Monoclinic MgAl2GeO6 from first principles

The starting structure is a calculated one from the Alexandria database (agm004947179).

PBEsol: plane-wave DFT (our DFT code), gave the structure
HSE06: hybrid DFT (VASP), at the PBEsol geometry
MACE-MPA-0: machine-learned potential, relaxed for itself

Computing times, on virtual CPUs of a shared AMD EPYC server
Method | k-points | One run
PBEsol (our DFT code) | 4×4×5 | 39 s on 1 CPU
r2SCAN (VASP) | 4×4×5 | not given
TASK (VASP) | 4×4×5 | not given
HISS (our DFT code) | 3×3×3 | 83 s on 1 CPU
HSE06 (VASP) | 2×2×3 | not given
MACE-MPA-0 | n/a | under 1 s on 1 CPU
One run is the wall time to compute the 20-atom cell from scratch, at fixed geometry with those k-points, plus any analysis of its bands, orbitals and charges, which differs between methods. Semilocal runs correct the energies, forces and stresses of HISS (our DFT code) for a coarse k-mesh, and a single run's time leaves them out.

data_MgAl2GeO6
_symmetry_space_group_name_H-M 'C2/c'
_symmetry_Int_Tables_number 15
_cell_length_a 8.759
_cell_length_b 10.207
_cell_length_c 5.55
_cell_angle_alpha 90
_cell_angle_beta 115.16
_cell_angle_gamma 90
loop_
_atom_site_label
_atom_site_fract_x
_atom_site_fract_y
_atom_site_fract_z
O1 0.1074 0.7498 0.0726
O2 0.3835 0.0626 0.0179
O3 0.1288 0.075 0.1713
Mg1 0 0.1001 0.75
Al1 0.3673 0.0787 0.323
Ge1 0 0.1869 0.25

Mg has 6 O at 2.14 to 2.25 Å; Al has 5 O at 1.77 to 1.98 Å; Ge has 4 O at 1.75 to 1.79 Å.

Property | Method and value
Band gap (eV) | PBEsol gives 2.82, HSE06 gives 4.59
Formation energy (eV/atom) | PBEsol gives −2.537, MACE-MPA-0 gives −2.648
Volume per atom (Å³) | PBEsol gives 11.23, MACE-MPA-0 gives 11.63
Bulk modulus (GPa) | PBEsol gives 101, MACE-MPA-0 gives 99
Harmonic-mean electron mass (m_e) | PBEsol gives 0.416

In PBEsol the gap is direct; the valence edge is mainly O p. TASK in the program VASP disagrees on the harmonic-mean electron mass, giving 0.577 m_e. The force field rigid-ion Morse has no result, as it relaxes the parent to another structure.

At 0 K, PBEsol finds no imaginary vibration at the zone centre.